Relaxed structures: MgZnO2

One point defect at a time was put into MgZnO2: O vacancy (next to 1 Mg and 3 Zn); Mg-on-Zn antisite; O interstitial. The perfect cell has 36 atoms. Its lattice was held, and the atoms relaxed.

A neutral O interstitial in MgZnO2 (P3m1), 36-atom cell, relaxed in PBEsol:
37
Lattice="0 -5.6555 -5.1243 4.8978 2.8277 -5.1243 4.8978 -2.8277 5.1243" pbc="T T T"
Mg 3.283 -3.803 -7.735
Mg 6.556 -3.8 -7.702
Mg 4.913 -0.968 -7.685
O 3.298 -3.82 -5.75
O 6.547 -3.805 -5.717
O 4.867 -1.049 -5.717
Zn 8.185 -4.757 -5.119
Zn 4.927 -4.74 -5.105
Zn 3.252 -1.946 -5.134
Zn 6.542 -1.911 -5.119
Zn 4.73 0.801 -5.077
Zn 1.656 -4.517 -5.014
O 3.295 -1.914 -3.184
O 1.668 -4.727 -3.092
O 4.913 -4.749 -3.14
O 8.189 -4.747 -3.144
O 6.553 -1.912 -3.144
O 4.924 0.914 -3.143
Mg 6.553 -3.802 -2.613
Mg 1.636 -0.985 -2.641
Mg 4.916 -0.978 -2.61
Mg 8.187 -0.983 -2.561
Mg 4.949 -6.632 -2.549
Mg 3.3 -3.776 -2.549
O 1.779 -1.777 -0.763
O 1.022 -0.465 -0.763
O 4.881 -6.583 -0.583
O 3.308 -3.86 -0.583
O 6.536 -3.811 -0.623
O 4.909 -0.956 -0.626
O 8.094 -0.982 -0.593
Zn 4.923 -4.743 0.023
Zn 6.509 -1.932 -0.01
Zn 3.485 -2.029 0.11
O 6.558 -1.911 1.941
O 4.894 -4.76 1.971
O 3.309 -1.914 2.032
